Hexagonal WVN2 from first principles

This crystal was derived from NbVN2 (P-6; itself made from NbN by substitution) by replacing Nb by W.

Method
Our DFT code relaxed the cell in PBEsol, with our DFT code's soft PAW datasets, plane waves to 420 eV, Gaussian smearing of 0.1 eV. A copy was also relaxed with the machine-learned potential PET-MAD-S 1.6.

Computing times, on virtual CPUs of a shared AMD EPYC server
Method | k-points | One run
PBEsol (our DFT code) | 7×7×6 | 34 s on 1 CPU
r2SCAN (our DFT code) | 7×7×6 | 56 s on 1 CPU
HSE06 (our DFT code) | 7×7×6 | 92 s on 6 CPUs
PET-MAD-S 1.6 | n/a | under 1 s on 1 CPU
PBEsol+DMFT (w2dynamics) | 10×10×8 | not given
One run is the wall time to compute the 12-atom cell from scratch, at fixed geometry with those k-points, plus any analysis of its bands, orbitals and charges, which differs between methods. DMFT's k-points and times are for primitive cells, which can have fewer atoms, and one run covers its bands and all the iterations of its loop.

The resistivity is only the part that phonons cause in a perfect, ordered crystal, by the Boltzmann equation with harmonic phonons and no thermal expansion. In tests, half of 74 compounds measured 1.1 to 2 times r2SCAN's value, or 1.2 to 2.1 times PBEsol's, in part from their defects. A quarter measured more, carbides often several times as much, and a few about a third less than was computed. Spin-orbit coupling is left out, and can matter with W: in tests with Ta, W, Re, Ir and Pt, leaving it out put the resistivity 4 to 36% low. The mean over directions is the inverse of the mean conductivity, and is near a polycrystal's value.

Properties
Method | Formation energy (eV/atom) | Volume per atom (Å³) | Resistivity from phonons at 300 K (mean over directions), in μΩ cm | Bulk modulus (GPa)
PBEsol | −0.909 | 9.23 | 12.1 | 381
PET-MAD-S 1.6 | −0.858 | 9.39 | n/a | 316

It has no band gap in PBEsol, and the states at the Fermi level are mainly V d and W d. It has none in HSE06 either. VdW-DF2 in the program VASP disagrees on the volume per atom, giving 10.14 Å³. r2SCAN in our DFT code disagrees on the resistivity from phonons at 300 K (mean over directions), giving 15.3 μΩ cm. Dynamical mean-field theory (PBEsol+DMFT in w2dynamics; U = 5.8 eV and J = 0.64 eV on V d; a static U of 6 eV on N p) describes the paramagnet at 600 K. Such results depend on U and J, and some true Mott insulators stay metals. The paramagnet is a Fermi liquid. It has a mass enhancement of 1.2 and no large unscreened d moment.

Stability
At 0 K, PBEsol finds no imaginary vibration in a supercell of 216 atoms.

Structure
The crystal is hexagonal (P-6). Its primitive cell in POSCAR format:
WVN2
1.0
4.8341 0 0
-2.4171 4.1865 0
0 0 5.4733
N V W
6 3 3
Direct
0.6633 0.6694 0.7478
0.6633 0.6694 0.2522
0.0061 0.3367 0.7478
0.0061 0.3367 0.2522
0.3306 0.9939 0.7478
0.3306 0.9939 0.2522
0 0 0.5
0.3333 0.6667 0
0.3333 0.6667 0.5
0.6667 0.3333 0
0.6667 0.3333 0.5
0 0 0